Rb2PdHgI6 (I4/mmm)

Rb2PdHgI6 was built from Cs2PdHgCl6 (I4/mmm) by replacing Cl by I, then replacing Cs by Rb.

How was it computed?
Structure relaxed by PBE in our DFT code. Also run on that structure: the hybrid HSE06 (VASP). Relaxed separately: the machine-learned potential PET-OMat-S.

Computing times, on virtual CPUs of a shared Intel Xeon (Granite Rapids) server
Method | k-points | One run
PBE (our DFT code) | 4×4×4 | 93 s on 1 CPU
r2SCAN+SOC (our DFT code) | 4×4×4 | 4.2 min on 4 CPUs
HSE06 (VASP) | 2×2×2 | not given
PET-OMat-S | n/a | under 1 s on 1 CPU
One run is the wall time to compute the 10-atom cell from scratch, at fixed geometry with those k-points, plus any analysis of its bands, orbitals and charges, which differs between methods.

A machine-learned potential finds that this structure, once disturbed, distorts and gains at least 20 meV per atom. The HSE06 k-mesh misses a band edge, which was reached by a step of 0.44 eV along the PBE bands. Spin-orbit coupling is left out of the properties listed below, though the crystal holds Hg and I. The formation energy's elemental references include the I2 molecule.

Where are the atoms?
data_Rb2PdHgI6
_symmetry_space_group_name_H-M 'I4/mmm'
_symmetry_Int_Tables_number 139
_cell_length_a 8.584
_cell_length_b 8.584
_cell_length_c 11.825
_cell_angle_alpha 90
_cell_angle_beta 90
_cell_angle_gamma 90
loop_
_atom_site_label
_atom_site_fract_x
_atom_site_fract_y
_atom_site_fract_z
I1 0 0 0.2718
I2 0.2198 0.2198 0
Pd1 0 0 0
Rb1 0 0.5 0.25
Hg1 0 0 0.5

Hg has 6 I at 2.70 to 3.40 Å; Pd has 6 I at 2.67 to 3.21 Å.

What does the calculation predict?
Band gap (eV): PBE gives 0.90, HSE06 gives 1.61
Formation energy (eV/atom): PBE gives −0.863, PET-OMat-S gives −0.863
Volume per atom (Å³): PBE gives 43.57, PET-OMat-S gives 43.67
Harmonic-mean electron mass (m_e): PBE gives 0.398

In PBE the gap is indirect; the valence edge is mainly I p; the conduction edge is mainly I p.

What is known of its stability?
At 0 K, PBE finds a vibration that is very soft or unstable.